Relaxed structures: V3Mo5N8

One point defect at a time was put into V3Mo5N8: V vacancy (site 1 of 2); V-on-Mo antisite (site 1 of 4). The perfect cell has 32 atoms. Its lattice was held, and the atoms relaxed.

V3Mo5N8 (P2/m), relaxed in r2SCAN+rVV10:
{"group": "P2/m", "cell": {"a": 4.842, "b": 2.797, "c": 11.096, "beta": 90.05}, "sites": [["Mo", "1c", 0, 0, 0.5], ["Mo", "1e", 0.5, 0.5, 0], ["Mo", "1h", 0.5, 0.5, 0.5], ["Mo", "2m", 0.0001, 0, 0.246], ["N", "2m", 0.3363, 0, 0.1291], ["N", "2m", 0.3388, 0, 0.3657], ["N", "2n", 0.1661, 0.5, 0.8751], ["N", "2n", 0.1717, 0.5, 0.6335], ["V", "1a", 0, 0, 0], ["V", "2n", 0.4989, 0.5, 0.7526]]}

A neutral V vacancy (site 1 of 2) in V3Mo5N8 (P2/m), 32-atom cell, spin-polarized, relaxed in r2SCAN:
{"group": "C2/m", "cell": {"a": 9.704, "b": 5.606, "c": 12.116, "beta": 113.56}, "sites": [["Mo", "4e", 0.25, 0.25, 0], ["Mo", "4h", 0, 0.2505, 0.5], ["Mo", "4i", 0.1207, 0, 0.2401], ["Mo", "4i", 0.1247, 0.5, 0.2458], ["Mo", "4i", 0.2491, 0, 0.4987], ["N", "4i", 0.0134, 0, 0.3643], ["N", "4i", 0.0145, 0.5, 0.3668], ["N", "4i", 0.1033, 0.5, 0.8708], ["N", "4i", 0.1064, 0, 0.8699], ["N", "8j", 0.1521, 0.2542, 0.1284], ["N", "8j", 0.2313, 0.2505, 0.6343], ["V", "2b", 0, 0.5, 0], ["V", "8j", 0.1272, 0.2474, 0.7531]]}

A neutral V vacancy (site 1 of 2) in V3Mo5N8 (P2/m), 32-atom cell, spin-polarized, relaxed in PBEsol:
{"group": "C2/m", "cell": {"a": 9.649, "b": 5.577, "c": 12.039, "beta": 113.59}, "sites": [["Mo", "4e", 0.25, 0.25, 0], ["Mo", "4h", 0, 0.2511, 0.5], ["Mo", "4i", 0.1205, 0, 0.2406], ["Mo", "4i", 0.1242, 0.5, 0.246], ["Mo", "4i", 0.2497, 0, 0.4987], ["N", "4i", 0.0137, 0, 0.3654], ["N", "4i", 0.0147, 0.5, 0.3675], ["N", "4i", 0.1035, 0.5, 0.8711], ["N", "4i", 0.1064, 0, 0.8698], ["N", "8j", 0.1496, 0.255, 0.1268], ["N", "8j", 0.2309, 0.2502, 0.6334], ["V", "2b", 0, 0.5, 0], ["V", "8j", 0.1274, 0.2474, 0.753]]}

A neutral V vacancy (site 1 of 2) in V3Mo5N8 (P2/m), 32-atom cell, spin-polarized, relaxed in r2SCAN+rVV10:
{"group": "C2/m", "cell": {"a": 9.683, "b": 5.593, "c": 12.103, "beta": 113.53}, "sites": [["Mo", "4e", 0.25, 0.25, 0], ["Mo", "4h", 0, 0.2492, 0.5], ["Mo", "4i", 0.1206, 0, 0.2401], ["Mo", "4i", 0.1246, 0.5, 0.2458], ["Mo", "4i", 0.2486, 0, 0.4986], ["N", "4i", 0.0133, 0, 0.3641], ["N", "4i", 0.0145, 0.5, 0.367], ["N", "4i", 0.1033, 0.5, 0.8707], ["N", "4i", 0.1064, 0, 0.8701], ["N", "8j", 0.1516, 0.254, 0.128], ["N", "8j", 0.2313, 0.2506, 0.6343], ["V", "2b", 0, 0.5, 0], ["V", "8j", 0.1272, 0.2476, 0.7532]]}

A neutral V-on-Mo antisite (site 1 of 4) in V3Mo5N8 (P2/m), 32-atom cell, relaxed in r2SCAN:
32
Lattice="-4.8518 2.8032 0.002 4.8518 2.8032 -0.002 0.0046 -2.8032 -11.1059" pbc="T T T"
Mo -2.345 -1.395 -11.095
V -0.126 0 -11.1
V 4.736 0 -11.078
Mo -2.345 1.395 -11.095
N -0.783 -1.422 -9.677
N -3.236 0 -9.675
N 1.643 0 -9.681
N -0.783 1.422 -9.677
Mo 0.019 0 -8.366
V -2.417 1.403 -8.357
V 2.435 1.4 -8.359
V 0.016 2.803 -8.378
N 1.627 2.803 -7.084
N 1.654 0 -7.036
N -0.813 1.427 -7.047
N 4.038 1.376 -7.049
Mo -0.016 0 -5.563
Mo -2.43 1.353 -5.565
Mo 2.421 1.45 -5.567
Mo 0.055 2.803 -5.603
N -1.636 0 -4.053
N -4.014 1.405 -4.066
N 0.838 1.398 -4.068
N -1.634 2.803 -4.086
V -2.433 1.404 -2.752
V 2.419 1.399 -2.754
Mo 0.009 0 -2.727
Mo 0.005 2.803 -2.739
N 0.801 1.404 -1.36
N -1.638 2.803 -1.449
N 3.213 2.803 -1.441
N 0.801 4.203 -1.36

A neutral V-on-Mo antisite (site 1 of 4) in V3Mo5N8 (P2/m), 32-atom cell, relaxed in PBEsol:
32
Lattice="-4.8247 2.7884 0.0017 4.8247 2.7884 -0.0017 0.0039 -2.7884 -11.033" pbc="T T T"
Mo -2.403 -1.386 -11.02
V -0.011 0 -11.025
Mo -2.403 1.386 -11.02
V 0.007 2.788 -10.998
N -0.789 -1.417 -9.631
N -3.227 0 -9.591
N 1.627 0 -9.605
N -0.789 1.417 -9.631
Mo 0.004 0 -8.314
V -2.407 1.394 -8.298
V 2.418 1.394 -8.3
V 0.005 2.788 -8.319
N 1.637 0 -6.99
N -0.812 1.419 -7.001
N 4.012 1.369 -7.003
N 1.61 2.788 -7.01
Mo 0.007 2.788 -5.558
Mo -0.011 0 -5.526
Mo -2.404 1.381 -5.528
Mo 2.42 1.407 -5.53
N -3.994 1.397 -4.057
N 0.831 1.391 -4.059
N -1.632 0 -4.041
N -1.634 2.788 -4.05
Mo 0.002 0 -2.714
V -2.417 1.395 -2.733
V 2.408 1.393 -2.735
Mo 0.002 2.788 -2.724
N 0.803 1.395 -1.373
N -1.62 2.788 -1.42
N 3.202 2.788 -1.416
N 0.803 4.181 -1.373

A neutral V-on-Mo antisite (site 1 of 4) in V3Mo5N8 (P2/m), 32-atom cell, relaxed in r2SCAN+rVV10:
32
Lattice="-4.8416 2.7967 0.002 4.8416 2.7967 -0.002 0.0045 -2.7967 -11.0963" pbc="T T T"
Mo -2.344 -1.392 -11.086
V -0.119 0 -11.089
V 4.732 0 -11.068
Mo -2.344 1.392 -11.086
N -0.781 -1.419 -9.67
N -3.231 0 -9.665
N 1.638 0 -9.673
N -0.781 1.419 -9.67
Mo 0.017 0 -8.359
V 2.43 1.397 -8.352
V 0.015 2.797 -8.371
V -2.412 1.4 -8.35
N 1.623 2.797 -7.077
N 1.651 0 -7.034
N -0.812 1.424 -7.041
N 4.029 1.372 -7.043
Mo -0.009 0 -5.558
Mo -2.427 1.356 -5.56
Mo 2.414 1.441 -5.562
Mo 0.051 2.797 -5.597
N -1.632 0 -4.052
N -4.005 1.402 -4.062
N 0.837 1.395 -4.064
N -1.63 2.797 -4.08
V 2.414 1.396 -2.751
Mo 0.009 0 -2.724
V -2.427 1.401 -2.749
Mo 0.006 2.797 -2.736
N 0.8 1.4 -1.359
N -1.634 2.797 -1.447
N 3.207 2.797 -1.44
N 0.8 4.193 -1.359
